Relaxed structures: PdIn

In PdIn, one In atom in 16 was replaced by Y or Lu. All runs used one cell of 32 atoms, in which the atoms and the lattice relaxed.

Y substituting for In in PdIn (Pm-3m), 1 in 16, relaxed in r2SCAN:
{"group": "Fm-3m", "cell": {"a": 13.127}, "sites": [["In", "4b", 0, 0, 0.5], ["In", "8c", 0.25, 0.25, 0.25], ["In", "24d", 0, 0.25, 0.25], ["In", "24e", 0, 0, 0.251], ["Pd", "32f", 0.1252, 0.1252, 0.3748], ["Pd", "32f", 0.1276, 0.1276, 0.1276], ["Y", "4a", 0, 0, 0]]}

Y substituting for In in PdIn (Pm-3m), 1 in 16, relaxed in PBEsol:
{"group": "Fm-3m", "cell": {"a": 13.041}, "sites": [["In", "4b", 0, 0, 0.5], ["In", "8c", 0.25, 0.25, 0.25], ["In", "24d", 0, 0.25, 0.25], ["In", "24e", 0, 0, 0.2505], ["Pd", "32f", 0.1252, 0.1252, 0.3748], ["Pd", "32f", 0.1276, 0.1276, 0.1276], ["Y", "4a", 0, 0, 0]]}

Y substituting for In in PdIn (Pm-3m), 1 in 16, relaxed in HSE06:
{"group": "Fm-3m", "cell": {"a": 13.138}, "sites": [["In", "4b", 0, 0, 0.5], ["In", "8c", 0.25, 0.25, 0.25], ["In", "24d", 0, 0.25, 0.25], ["In", "24e", 0, 0, 0.2518], ["Pd", "32f", 0.1255, 0.1255, 0.3745], ["Pd", "32f", 0.1272, 0.1272, 0.1272], ["Y", "4a", 0, 0, 0]]}

Lu substituting for In in PdIn (Pm-3m), 1 in 16, relaxed in r2SCAN:
{"group": "Fm-3m", "cell": {"a": 13.104}, "sites": [["In", "4b", 0, 0, 0.5], ["In", "8c", 0.25, 0.25, 0.25], ["In", "24d", 0, 0.25, 0.25], ["In", "24e", 0, 0, 0.2503], ["Lu", "4a", 0, 0, 0], ["Pd", "32f", 0.1252, 0.1252, 0.3748], ["Pd", "32f", 0.1263, 0.1263, 0.1263]]}

Lu substituting for In in PdIn (Pm-3m), 1 in 16, relaxed in PBEsol:
{"group": "Fm-3m", "cell": {"a": 13.021}, "sites": [["In", "4b", 0, 0, 0.5], ["In", "8c", 0.25, 0.25, 0.25], ["In", "24d", 0, 0.25, 0.25], ["In", "24e", 0, 0, 0.25], ["Lu", "4a", 0, 0, 0], ["Pd", "32f", 0.1251, 0.1251, 0.3749], ["Pd", "32f", 0.1264, 0.1264, 0.1264]]}

Lu substituting for In in PdIn (Pm-3m), 1 in 16, relaxed in HSE06:
{"group": "Fm-3m", "cell": {"a": 13.121}, "sites": [["In", "4b", 0, 0, 0.5], ["In", "8c", 0.25, 0.25, 0.25], ["In", "24d", 0, 0.25, 0.25], ["In", "24e", 0, 0, 0.2512], ["Lu", "4a", 0, 0, 0], ["Pd", "32f", 0.1254, 0.1254, 0.3746], ["Pd", "32f", 0.1263, 0.1263, 0.1263]]}
